Relaxed structures: TiIn

Films of TiIn were cut with (001), (100) or (110) faces. Each has the bulk's composition, and bare surfaces. Indices refer to the conventional cell of the ordered crystal (Pmma). On the hexagonal axes of the simpler crystal in which Ti and In aren't told apart, (001) is of the type {10-10}, (100) is of the type {0001} and (110) is of the type {11-22}. The in-plane lattice was held at the bulk's, and all atoms relaxed.

TiIn (Pmma), relaxed in r2SCAN:
{"group": "Pmma", "cell": {"a": 4.897, "b": 3.02, "c": 5.172}, "sites": [["In", "2f", 0.25, 0.5, 0.3308], ["Ti", "2e", 0.25, 0, 0.8509]]}

TiIn (Pmma), relaxed in PBEsol:
{"group": "Pmma", "cell": {"a": 4.852, "b": 2.996, "c": 5.124}, "sites": [["In", "2f", 0.25, 0.5, 0.3321], ["Ti", "2e", 0.25, 0, 0.8522]]}

TiIn (Pmma), relaxed in r2SCAN+SOC:
{"group": "Pmma", "cell": {"a": 4.898, "b": 3.018, "c": 5.17}, "sites": [["In", "2f", 0.25, 0.5, 0.3306], ["Ti", "2e", 0.25, 0, 0.8505]]}

The (001) surface of TiIn (Pmma), 10.2 Å film, relaxed in r2SCAN:
8
Lattice="4.897 0 0 0 3.0202 0 0 0 21.5222" pbc="T T F"
In 3.673 1.51 6.439
Ti 1.224 0 7.367
Ti 3.673 0 9.021
In 1.224 1.51 9.854
In 3.673 1.51 11.668
Ti 1.224 0 12.501
Ti 3.673 0 14.156
In 1.224 1.51 15.083

The (001) surface of TiIn (Pmma), 10.2 Å film, relaxed in PBEsol:
8
Lattice="4.8515 0 0 0 2.9964 0 0 0 21.5222" pbc="T T F"
In 3.639 1.498 6.459
Ti 1.213 0 7.411
Ti 3.639 0 9.013
In 1.213 1.498 9.879
In 3.639 1.498 11.644
Ti 1.213 0 12.51
Ti 3.639 0 14.111
In 1.213 1.498 15.063

The (001) surface of TiIn (Pmma), 10.2 Å film, relaxed in r2SCAN+SOC:
8
Lattice="4.8975 0 0 0 3.0188 0 0 0 21.5222" pbc="T T F"
In 3.673 1.509 6.444
Ti 1.224 0 7.364
Ti 3.673 0 9.028
In 1.224 1.509 9.851
In 3.673 1.509 11.671
Ti 1.224 0 12.494
Ti 3.673 0 14.158
In 1.224 1.509 15.078

The (100) surface of TiIn (Pmma), 9.7 Å film, relaxed in r2SCAN:
8
Lattice="3.0202 0 0 0 5.1721 0 0 0 20.2785" pbc="T T F"
In 1.51 3.328 6.313
Ti 0 0.729 6.597
In 1.51 1.707 8.934
Ti 0 4.38 8.86
In 1.51 3.465 11.344
Ti 0 0.792 11.418
Ti 0 4.443 13.682
In 1.51 1.844 13.965

The (100) surface of TiIn (Pmma), 9.7 Å film, relaxed in PBEsol:
8
Lattice="2.9964 0 0 0 5.1237 0 0 0 20.2785" pbc="T T F"
In 1.498 3.319 6.338
Ti 0 0.742 6.634
In 1.498 1.71 8.948
Ti 0 4.358 8.876
In 1.498 3.414 11.331
Ti 0 0.766 11.403
Ti 0 4.381 13.645
In 1.498 1.805 13.94

The (100) surface of TiIn (Pmma), 9.7 Å film, relaxed in r2SCAN+SOC:
8
Lattice="3.0188 0 0 0 5.17 0 0 0 20.2785" pbc="T T F"
In 1.509 3.328 6.312
Ti 0 0.731 6.597
In 1.509 1.705 8.934
Ti 0 4.376 8.861
In 1.509 3.465 11.344
Ti 0 0.794 11.417
Ti 0 4.439 13.682
In 1.509 1.842 13.966

The (110) surface of TiIn (Pmma), 10.2 Å film, relaxed in r2SCAN:
16
Lattice="5.7535 0 0 0 5.1721 0 0 0 21.9256" pbc="T T F"
In 1.988 3.59 6.407
Ti 4.822 4.345 6.689
In 5.61 1.713 7.575
Ti 2.829 0.78 7.809
Ti 0.568 4.357 9.037
In 3.459 3.438 9.076
In 1.336 1.692 10.269
Ti 4.253 0.791 10.352
Ti 2.103 4.382 11.574
In 5.02 3.48 11.657
In 2.897 1.734 12.849
Ti 0.035 0.815 12.889
Ti 3.528 4.392 14.117
In 0.747 3.459 14.35
Ti 1.534 0.827 15.237
In 4.369 1.582 15.519

The (110) surface of TiIn (Pmma), 10.2 Å film, relaxed in PBEsol:
16
Lattice="5.7022 0 0 0 5.1237 0 0 0 21.9256" pbc="T T F"
In 1.971 3.556 6.439
Ti 4.782 4.306 6.728
In 5.568 1.7 7.594
Ti 2.807 0.757 7.848
Ti 0.554 4.324 9.049
In 3.431 3.39 9.093
In 1.32 1.683 10.272
Ti 4.218 0.773 10.367
Ti 2.082 4.351 11.558
In 4.98 3.441 11.654
In 2.869 1.733 12.832
Ti 0.044 0.8 12.877
Ti 3.493 4.366 14.077
In 0.731 3.424 14.331
Ti 1.518 0.818 15.198
In 4.329 1.567 15.486

The (110) surface of TiIn (Pmma), 10.2 Å film, relaxed in r2SCAN+SOC:
16
Lattice="5.7532 0 0 0 5.17 0 0 0 21.9256" pbc="T T F"
In 1.987 3.586 6.41
Ti 4.82 4.34 6.688
In 5.609 1.71 7.575
Ti 2.827 0.782 7.807
Ti 0.567 4.353 9.037
In 3.459 3.439 9.077
In 1.337 1.69 10.268
Ti 4.254 0.792 10.351
Ti 2.102 4.378 11.575
In 5.019 3.48 11.657
In 2.898 1.731 12.849
Ti 0.036 0.817 12.889
Ti 3.529 4.388 14.119
In 0.747 3.46 14.35
Ti 1.536 0.83 15.238
In 4.369 1.584 15.515
